Relaxed structures: RbHSeO4

One point defect at a time was put into RbHSeO4: H vacancy (site 2 of 3); O vacancy (site 3 of 12). The perfect cell has 42 atoms. Its lattice was held, and the atoms relaxed.

RbHSeO4 (P1), relaxed in HSE06:
42
Lattice="-4.5758 7.7376 -0.0074 -4.745 -7.7383 -0.0052 2.1794 -3.902 9.8134" pbc="T T T"
Se -5.238 -3.785 0.047
Se -5.153 3.953 0.045
O -4.065 -4.815 0.532
O -3.981 2.923 0.531
O -5.9 -3.012 1.296
O -1.24 -3.011 1.302
O -6.627 0.847 2.007
O -1.966 0.848 2.013
O -8.476 -0.942 2.769
O -3.816 -0.941 2.775
Rb -3.2 -3.845 3.321
Se -7.297 0.079 3.256
Se -2.637 0.08 3.262
Rb -3.116 3.893 3.32
H -5.233 -0.894 3.468
H -0.573 -0.894 3.475
O -6.105 -0.935 3.977
O -1.444 -0.935 3.983
O -3.202 -6.683 4.459
O -3.118 1.055 4.458
O -5.739 -4.142 5.34
O -1.078 -4.142 5.347
O -3.937 -2.263 5.982
O 0.723 -2.263 5.988
Se -5.122 -3.242 6.532
Se -0.462 -3.242 6.538
Rb -5.195 -6.996 6.563
H -7.216 -2.275 6.623
H -2.556 -2.275 6.629
Rb -5.111 0.742 6.562
O -6.332 -2.165 7.111
O -1.672 -2.165 7.118
O -4.69 -4.118 7.819
O -0.03 -4.118 7.825
O -2.574 -6.717 8.661
O -2.49 1.021 8.66
O -4.258 -8.697 9.144
O -4.173 -0.959 9.143
H -5.042 -0.921 9.656
H -0.382 -0.921 9.662
Rb -2.573 -11.622 9.806
Rb -2.488 -3.884 9.804

RbHSeO4 (P1), relaxed in PBEsol:
42
Lattice="-4.5172 7.6186 0.0041 -4.6628 -7.6065 0.0011 2.1333 -3.8382 9.6816" pbc="T T T"
Se -5.164 -3.708 0.047
Se -5.091 3.905 0.048
O -3.971 -4.75 0.555
O -3.898 2.862 0.556
O -5.815 -2.919 1.315
O -1.225 -2.925 1.312
O -6.513 0.877 1.967
O -1.923 0.871 1.965
O -8.373 -0.938 2.729
O -3.783 -0.944 2.726
Se -7.172 0.096 3.236
Se -2.582 0.089 3.233
Rb -3.173 -3.778 3.285
Rb -3.1 3.834 3.286
H -5.067 -0.886 3.419
H -0.477 -0.892 3.417
O -5.975 -0.935 3.96
O -1.385 -0.941 3.957
O -3.158 -6.545 4.439
O -3.085 1.068 4.441
O -5.666 -4.088 5.247
O -1.076 -4.094 5.245
O -3.864 -2.176 5.89
O 0.726 -2.182 5.888
Rb -5.119 -6.898 6.486
Se -5.06 -3.183 6.463
Se -0.47 -3.189 6.46
H -7.206 -2.212 6.541
H -2.616 -2.218 6.538
Rb -5.046 0.715 6.487
O -6.278 -2.112 7.07
O -1.688 -2.118 7.068
O -4.584 -4.077 7.743
O 0.006 -4.083 7.741
O -2.523 -6.574 8.518
O -2.45 1.038 8.519
O -4.162 -0.958 9.012
O 0.428 -0.964 9.009
H -5.07 -0.909 9.555
H -0.48 -0.915 9.552
Rb -7.024 -3.802 9.679
Rb -2.434 -3.808 9.676

RbHSeO4 (P1), relaxed in r2SCAN:
42
Lattice="-4.5353 7.5683 0.0065 -4.6993 -7.5668 0.0088 2.1309 -3.8164 9.6593" pbc="T T T"
Se -5.209 -3.699 0.052
Se -5.127 3.868 0.051
O -4.037 -4.72 0.587
O -3.955 2.848 0.586
O -5.896 -2.883 1.272
O -1.278 -2.884 1.264
O -6.522 0.883 2.013
O -1.905 0.882 2.005
O -8.4 -0.931 2.705
O -3.783 -0.932 2.698
Se -7.218 0.08 3.236
Se -2.601 0.079 3.229
Rb -3.211 -3.767 3.282
Rb -3.129 3.8 3.281
H -5.166 -0.922 3.439
H -0.549 -0.922 3.432
O -6.036 -0.972 3.959
O -1.418 -0.973 3.951
O -3.094 1.027 4.45
O -3.176 -6.54 4.451
O -1.112 -4.05 5.249
O -5.73 -4.05 5.257
O -3.921 -2.148 5.869
O 0.696 -2.148 5.861
Se -5.092 -3.148 6.446
Se -0.474 -3.149 6.438
Rb -5.164 -6.847 6.478
H -2.573 -2.174 6.549
Rb -5.082 0.72 6.477
H -7.19 -2.173 6.557
O -6.309 -2.086 7.077
O -1.692 -2.086 7.069
O -4.615 -4.035 7.719
O 0.002 -4.035 7.711
O -2.577 -6.58 8.484
O -2.495 0.988 8.482
O -4.189 -0.993 8.995
O 0.428 -0.993 8.988
H -5.054 -0.947 9.523
H -0.437 -0.947 9.515
Rb -7.074 -3.804 9.662
Rb -2.457 -3.805 9.655

RbHSeO4 (P1), relaxed in r2SCAN+D3(BJ):
42
Lattice="-4.5034 7.4788 0.0057 -4.6677 -7.4783 0.0097 2.1157 -3.7723 9.5749" pbc="T T T"
Se -5.188 -3.657 0.047
Se -5.106 3.821 0.045
O -4.017 -4.672 0.595
O -3.935 2.806 0.593
O -5.876 -2.83 1.259
O -1.29 -2.83 1.251
O -6.461 0.887 1.995
O -1.875 0.887 1.987
O -8.338 -0.929 2.672
O -3.753 -0.929 2.664
Se -7.156 0.076 3.212
Se -2.57 0.076 3.205
Rb -3.202 -3.735 3.256
Rb -3.12 3.744 3.254
H -5.108 -0.931 3.411
H -0.522 -0.932 3.403
O -5.982 -0.98 3.932
O -1.396 -0.98 3.925
O -3.149 -6.46 4.43
O -3.066 1.018 4.428
O -5.696 -4.008 5.206
O -1.11 -4.008 5.198
O -3.888 -2.103 5.803
O 0.698 -2.103 5.795
Rb -5.13 -6.759 6.422
Se -5.054 -3.104 6.39
Se -0.469 -3.104 6.382
Rb -5.048 0.719 6.42
H -7.148 -2.124 6.5
H -2.562 -2.125 6.492
O -6.268 -2.045 7.028
O -1.683 -2.045 7.02
O -4.568 -3.989 7.659
O 0.017 -3.989 7.651
O -2.567 -6.502 8.391
O -2.484 0.976 8.389
O -4.175 -1 8.909
O 0.41 -1.001 8.901
H -5.044 -0.956 9.44
H -0.459 -0.957 9.432
Rb -7.008 -3.772 9.576
Rb -2.422 -3.772 9.568

A neutral H vacancy (site 2 of 3) in RbHSeO4 (P1), 42-atom cell, spin-polarized, relaxed in HSE06:
41
Lattice="-4.5758 7.7376 -0.0074 -4.745 -7.7383 -0.0052 2.1794 -3.902 9.8134" pbc="T T T"
Se -5.139 3.942 0.047
Rb -4.564 7.704 0.009
Se -5.252 -3.731 0.051
O -3.952 2.952 0.538
O -4.149 -4.799 0.595
O -5.957 -2.912 1.24
O -1.244 -2.999 1.285
O -1.949 0.811 2.009
O -6.634 0.87 2.032
O -3.824 -0.956 2.767
O -8.461 -0.949 2.781
Rb -3.139 -3.854 3.341
Se -2.624 0.041 3.253
Se -7.3 0.089 3.276
Rb -3.111 3.861 3.278
H -5.231 -0.882 3.476
H -0.561 -0.934 3.469
O -1.446 -1.002 3.955
O -6.094 -0.904 4.002
O -3.227 -6.681 4.476
O -3.081 1.015 4.46
O -0.994 -4.137 5.327
O -5.79 -4.155 5.356
O -3.937 -2.312 5.954
O 0.729 -2.201 6.039
Se -5.133 -3.264 6.533
Se -0.435 -3.231 6.542
Rb -0.548 0.749 6.532
H -7.204 -2.255 6.64
H -2.565 -2.326 6.602
Rb -5.05 0.734 6.578
O -6.314 -2.165 7.129
O -1.689 -2.201 7.105
O -4.688 -4.142 7.813
O 0.001 -4.108 7.826
O -2.523 -6.732 8.637
O -2.556 1.001 8.623
O -4.323 -8.533 9.048
O -4.171 -1.009 9.186
H -5.018 -0.952 9.706
Rb -2.436 -3.774 9.803

A neutral H vacancy (site 2 of 3) in RbHSeO4 (P1), 42-atom cell, spin-polarized, relaxed in PBEsol:
41
Lattice="-4.5172 7.6186 0.0041 -4.6628 -7.6065 0.0011 2.1333 -3.8382 9.6816" pbc="T T T"
Se -5.209 -3.714 0.032
Se -5.09 3.897 0.038
O -3.998 -4.758 0.528
O -3.849 2.9 0.541
O -1.204 -2.964 1.338
O -5.771 -2.891 1.328
O -6.499 0.886 1.979
O -1.91 0.869 1.986
O -3.768 -0.953 2.731
O -8.364 -0.935 2.724
Se -7.161 0.092 3.24
Se -2.57 0.08 3.249
Rb -3.195 -3.798 3.281
Rb -3.067 3.829 3.268
H -5.056 -0.895 3.416
H -0.466 -0.898 3.427
O -1.372 -0.952 3.969
O -5.966 -0.947 3.954
O -3.145 -6.559 4.452
O -3.078 1.053 4.458
O -1.054 -4.088 5.217
O -5.679 -4.106 5.264
O -3.874 -2.189 5.876
O 0.724 -2.163 5.9
Se -0.469 -3.188 6.447
Rb -5.137 -6.908 6.511
Se -5.065 -3.191 6.468
H -7.209 -2.21 6.543
H -2.625 -2.235 6.516
Rb -5.064 0.716 6.469
O -6.28 -2.116 7.075
O -1.701 -2.136 7.052
O 0.008 -4.091 7.722
O -4.578 -4.073 7.752
O -2.53 -6.569 8.509
O -2.516 1.059 8.509
O -4.161 -0.989 9.04
O 0.34 -0.855 9.004
H -5.089 -0.916 9.564
Rb -2.51 -11.4 9.677
Rb -2.379 -3.764 9.669

A neutral H vacancy (site 2 of 3) in RbHSeO4 (P1), 42-atom cell, spin-polarized, relaxed in r2SCAN:
41
Lattice="-4.5353 7.5683 0.0065 -4.6993 -7.5668 0.0088 2.1309 -3.8164 9.6593" pbc="T T T"
Se -5.27 -3.683 0.05
Se -5.086 3.855 0.043
O -3.859 2.873 0.546
O -4.103 -4.72 0.574
O -5.888 -2.825 1.279
O -5.751 4.637 1.301
O -6.528 0.885 2.016
O -1.886 0.866 2.024
O -8.396 -0.937 2.714
O -3.777 -0.94 2.695
Se -7.216 0.077 3.242
Se -2.59 0.059 3.239
Rb -3.21 -3.782 3.275
Rb -3.11 3.787 3.265
H -5.159 -0.924 3.435
H -0.541 -0.945 3.444
O -6.027 -0.969 3.96
O -1.417 -1.005 3.956
O -3.173 -6.545 4.459
O -3.084 1.003 4.464
O -1.074 -4.049 5.228
O -5.749 -4.062 5.269
O -3.929 -2.162 5.847
O 0.698 -2.121 5.882
Se -5.094 -3.157 6.446
Se -0.467 -3.145 6.431
Rb -5.203 -6.846 6.475
H -2.579 -2.196 6.518
Rb -5.088 0.718 6.474
H -7.184 -2.166 6.563
O -1.706 -2.104 7.049
O -6.303 -2.087 7.083
O -4.606 -4.034 7.719
O 0.009 -4.032 7.704
O -2.608 -6.582 8.465
O -2.557 0.997 8.459
O -4.155 -1.049 9.05
O 0.306 -0.854 8.961
Rb -2.41 -3.762 9.647
H -5.025 -0.961 9.553
Rb -7.066 -3.8 9.672

A neutral H vacancy (site 2 of 3) in RbHSeO4 (P1), 42-atom cell, spin-polarized, relaxed in r2SCAN+D3(BJ):
41
Lattice="-4.5034 7.4788 0.0057 -4.6677 -7.4783 0.0097 2.1157 -3.7723 9.5749" pbc="T T T"
Se -5.261 -3.643 0.045
Se -5.053 3.807 0.04
O -3.828 2.822 0.545
O -4.085 -4.663 0.582
O -1.208 -2.889 1.293
O -5.882 -2.77 1.262
O -6.462 0.895 2.003
O -1.855 0.868 2.005
O -8.334 -0.93 2.679
O -3.747 -0.942 2.657
Rb -3.202 -3.75 3.247
Se -7.152 0.075 3.22
Se -2.562 0.054 3.212
Rb -3.105 3.732 3.24
H -0.519 -0.954 3.416
H -5.104 -0.938 3.406
O -5.974 -0.979 3.934
O -1.397 -1.016 3.929
O -3.143 -6.467 4.443
O -3.061 0.991 4.439
O -5.715 -4.013 5.211
O -1.071 -4.007 5.175
O -3.898 -2.112 5.783
O 0.697 -2.074 5.818
Rb -5.165 -6.759 6.417
Se -5.059 -3.109 6.387
Se -0.463 -3.101 6.376
Rb -5.059 0.717 6.42
H -7.145 -2.117 6.507
H -2.571 -2.148 6.46
O -1.701 -2.068 7.002
O -6.265 -2.047 7.036
O 0.025 -3.989 7.643
O -4.56 -3.991 7.653
O -2.615 -6.508 8.368
O -2.533 0.992 8.374
O 0.28 -0.879 8.884
O -4.14 -1.045 8.961
H -5.01 -0.958 9.47
Rb -6.997 -3.761 9.585
Rb -2.381 -3.742 9.559

A neutral O vacancy (site 3 of 12) in RbHSeO4 (P1), 42-atom cell, relaxed in HSE06 (doubtful: the result may have an error that comes from the set-up or the analysis):
41
Lattice="-4.5758 7.7376 -0.0074 -4.745 -7.7383 -0.0052 2.1794 -3.902 9.8134" pbc="T T T"
Se -5.209 3.808 0.179
H -6.654 2.112 0.472
O -3.983 2.909 0.747
O -5.587 -3.145 1.212
O -1.289 -2.995 1.331
O -6.82 0.906 1.703
O -1.791 0.981 2.035
O -8.498 -0.906 2.712
O -3.819 -0.656 2.712
Se -7.412 0.255 3.068
Se -2.577 0.27 3.247
Rb -2.902 4.031 3.225
H -5.243 -0.524 3.337
Rb -3.334 -3.525 3.378
H -0.619 -0.858 3.476
O -6.119 -0.57 3.846
O -1.492 -0.863 3.972
O -3.384 -6.421 4.154
O -3.036 1.247 4.444
O -1.219 -4.103 5.308
O -5.718 -4.041 5.337
O 0.68 -2.303 5.928
O -3.998 -2.163 6.153
Se -0.513 -3.266 6.491
Se -5.186 -3.19 6.6
H -7.31 -2.281 6.638
Rb -5.043 0.736 6.588
Rb -5.053 -7.032 6.715
H -2.57 -2.257 6.724
O -6.439 -2.157 7.157
O -1.665 -2.19 7.176
O -0.037 -4.205 7.719
O -4.807 -4.118 7.869
O -2.571 -6.819 8.518
O -2.718 0.715 8.63
O -4.261 -8.738 9.074
O -4.24 -1.24 9.502
Se -2.812 -7.906 9.743
Rb -2.486 -4.213 9.706
Rb 1.999 -4.117 9.718
H -0.267 -0.975 9.711

A neutral O vacancy (site 3 of 12) in RbHSeO4 (P1), 42-atom cell, relaxed in PBEsol (doubtful: the result may have an error that comes from the set-up or the analysis):
41
Lattice="-4.5172 7.6186 0.0041 -4.6628 -7.6065 0.0011 2.1333 -3.8382 9.6816" pbc="T T T"
Se -5.133 3.763 0.178
H -6.587 2.052 0.497
O -3.899 2.832 0.744
O -5.514 -3.083 1.248
O -1.254 -2.91 1.344
O -6.702 0.905 1.662
O -1.771 1.003 1.997
O -8.415 -0.903 2.675
O -3.801 -0.667 2.681
Se -7.298 0.259 3.055
Se -2.539 0.277 3.234
Rb -2.894 3.971 3.195
Rb -3.304 -3.465 3.331
H -5.082 -0.54 3.3
H -0.547 -0.856 3.421
O -6.007 -0.59 3.834
O -1.445 -0.873 3.955
O -3.343 -6.285 4.132
O -3.019 1.254 4.444
O -1.189 -4.036 5.179
O -5.654 -4.005 5.267
O 0.693 -2.197 5.835
O -3.922 -2.082 6.033
Se -0.511 -3.199 6.402
Se -5.117 -3.129 6.532
Rb -5.009 0.726 6.51
H -7.284 -2.198 6.555
H -2.622 -2.193 6.618
Rb -4.989 -6.918 6.65
O -6.371 -2.09 7.117
O -1.683 -2.139 7.112
O -0.004 -4.163 7.62
O -4.686 -4.055 7.808
O -2.566 -6.664 8.387
O -2.685 0.743 8.482
O 0.462 -1.078 8.955
O -4.239 -1.226 9.365
Se -2.765 -7.773 9.627
Rb -2.409 -4.09 9.576
H -0.321 -1.009 9.583
Rb -2.527 3.621 9.584

A neutral O vacancy (site 3 of 12) in RbHSeO4 (P1), 42-atom cell, relaxed in r2SCAN (doubtful: the result may have an error that comes from the set-up or the analysis):
41
Lattice="-4.5353 7.5683 0.0065 -4.6993 -7.5668 0.0088 2.1309 -3.8164 9.6593" pbc="T T T"
Se -5.166 3.737 0.149
H -6.662 2.075 0.356
O -3.969 2.794 0.731
O -5.63 -3.029 1.242
O -1.319 -2.917 1.295
O -6.739 0.974 1.763
O -1.755 1.014 2.067
O -8.449 -0.907 2.642
O -3.782 -0.678 2.661
Se -7.347 0.224 3.08
Rb -2.955 3.916 3.208
Rb -3.352 -3.514 3.317
H -5.186 -0.603 3.308
Se -2.554 0.249 3.251
H -0.603 -0.901 3.449
O -6.064 -0.677 3.823
O -1.466 -0.907 3.972
O -3.352 -6.348 4.226
O -3.038 1.188 4.477
O -1.21 -4.004 5.175
O -5.725 -4.002 5.295
O 0.671 -2.168 5.797
O -3.975 -2.079 5.981
Se -0.509 -3.161 6.368
Se -5.144 -3.106 6.515
Rb -5.079 0.723 6.485
Rb -5.055 -6.864 6.63
H -7.26 -2.163 6.568
H -2.576 -2.156 6.598
O -6.393 -2.063 7.112
O -1.682 -2.104 7.087
O -0.011 -4.108 7.59
O -4.707 -3.997 7.799
O -2.602 -6.629 8.403
O -2.678 0.755 8.464
O 0.501 -1.1 8.957
O -4.251 -1.214 9.233
Rb -2.42 -4.009 9.569
Rb 1.992 -3.95 9.563
H -0.272 -1.036 9.563
Se -2.809 -7.7 9.656

A neutral O vacancy (site 3 of 12) in RbHSeO4 (P1), 42-atom cell, relaxed in r2SCAN+D3(BJ) (doubtful: the result may have an error that comes from the set-up or the analysis):
41
Lattice="-4.5034 7.4788 0.0057 -4.6677 -7.4783 0.0097 2.1157 -3.7723 9.5749" pbc="T T T"
Se -4.916 -3.837 0.009
Se -5.148 3.706 0.136
H -6.632 2.035 0.333
O -3.957 2.761 0.727
O -5.619 -2.975 1.243
O -1.339 -2.854 1.275
O -6.672 0.983 1.768
O -1.727 1.019 2.065
O -8.39 -0.91 2.602
O -3.748 -0.683 2.634
Se -7.284 0.205 3.066
Se -2.523 0.237 3.239
Rb -2.952 3.852 3.189
Rb -3.346 -3.505 3.276
H -5.129 -0.634 3.285
H -0.579 -0.92 3.421
O -6.012 -0.712 3.798
O -1.44 -0.923 3.95
O -3.321 -6.296 4.229
O -3.011 1.163 4.472
O -1.193 -3.957 5.105
O -5.692 -3.973 5.252
O 0.676 -2.113 5.73
O -3.945 -2.039 5.901
Se -0.5 -3.112 6.301
Rb -5.068 0.723 6.415
Se -5.104 -3.065 6.458
H -7.215 -2.113 6.507
H -2.568 -2.108 6.526
Rb -5.033 -6.77 6.573
O -1.676 -2.066 7.025
O -6.35 -2.026 7.062
O 0.006 -4.059 7.518
O -4.65 -3.945 7.743
O -2.591 -6.547 8.327
O -2.666 0.765 8.369
O 0.488 -1.109 8.883
O -4.242 -1.201 9.129
Rb -2.371 -3.949 9.487
Rb 1.993 -3.892 9.478
H -0.291 -1.037 9.481
